Relaxed structures: CdSnAs2

One point defect at a time was put into CdSnAs2: As-on-Sn antisite; Cd interstitial. The perfect cell has 28 atoms. Its lattice was held, and the atoms relaxed.

A neutral As-on-Sn antisite in CdSnAs2 (R-3m), 28-atom cell, relaxed in r2SCAN (VASP):
{"group": "R-3", "cell": {"a": 10.576, "c": 19.801}, "sites": [["As", "3a", 0, 0, 0], ["As", "6c", 0, 0, 0.2534], ["As", "18f", 0.0471, 0.2297, 0.9202], ["As", "18f", 0.0515, 0.2415, 0.4158], ["Cd", "3b", 0, 0, 0.5], ["Cd", "18f", 0.0444, 0.2371, 0.1674], ["Sn", "18f", 0.05, 0.2401, 0.666]]}

A neutral As-on-Sn antisite in CdSnAs2 (R-3m), 28-atom cell, relaxed in PBEsol (VASP):
{"group": "R-3", "cell": {"a": 10.542, "c": 19.489}, "sites": [["As", "3a", 0, 0, 0], ["As", "6c", 0, 0, 0.2513], ["As", "18f", 0.046, 0.8182, 0.9188], ["As", "18f", 0.0511, 0.8104, 0.4173], ["Cd", "3b", 0, 0, 0.5], ["Cd", "18f", 0.0437, 0.8057, 0.1677], ["Sn", "18f", 0.0503, 0.8101, 0.6662]]}

A neutral Cd interstitial in CdSnAs2 (R-3m), 28-atom cell, relaxed in r2SCAN (VASP):
{"group": "R3", "cell": {"a": 10.576, "c": 19.801}, "sites": [["As", "3a", 0, 0, 0.1086], ["As", "3a", 0, 0, 0.6039], ["As", "9b", 0.0389, 0.2315, 0.2713], ["As", "9b", 0.0515, 0.2627, 0.7776], ["As", "9b", 0.1316, 0.7091, 0.6091], ["As", "9b", 0.1508, 0.7142, 0.1163], ["Cd", "3a", 0, 0, 0.3587], ["Cd", "3a", 0, 0, 0.7378], ["Cd", "9b", 0.0512, 0.2409, 0.0251], ["Cd", "9b", 0.1223, 0.7385, 0.3581], ["Sn", "3a", 0, 0, 0.8831], ["Sn", "9b", 0.052, 0.2421, 0.5296], ["Sn", "9b", 0.1388, 0.7048, 0.8558]]}

A neutral Cd interstitial in CdSnAs2 (R-3m), 28-atom cell, relaxed in PBEsol (VASP):
{"group": "R3", "cell": {"a": 10.542, "c": 19.489}, "sites": [["As", "3a", 0, 0, 0.3972], ["As", "3a", 0, 0, 0.8929], ["As", "9b", 0.0444, 0.7983, 0.0552], ["As", "9b", 0.0498, 0.8202, 0.5526], ["As", "9b", 0.1244, 0.4033, 0.8898], ["As", "9b", 0.1385, 0.4365, 0.3936], ["Cd", "3a", 0, 0, 0.2628], ["Cd", "3a", 0, 0, 0.6421], ["Cd", "9b", 0.0534, 0.594, 0.9749], ["Cd", "9b", 0.1452, 0.4272, 0.6417], ["Sn", "3a", 0, 0, 0.1176], ["Sn", "9b", 0.0353, 0.8032, 0.8102], ["Sn", "9b", 0.1428, 0.4226, 0.1374]]}
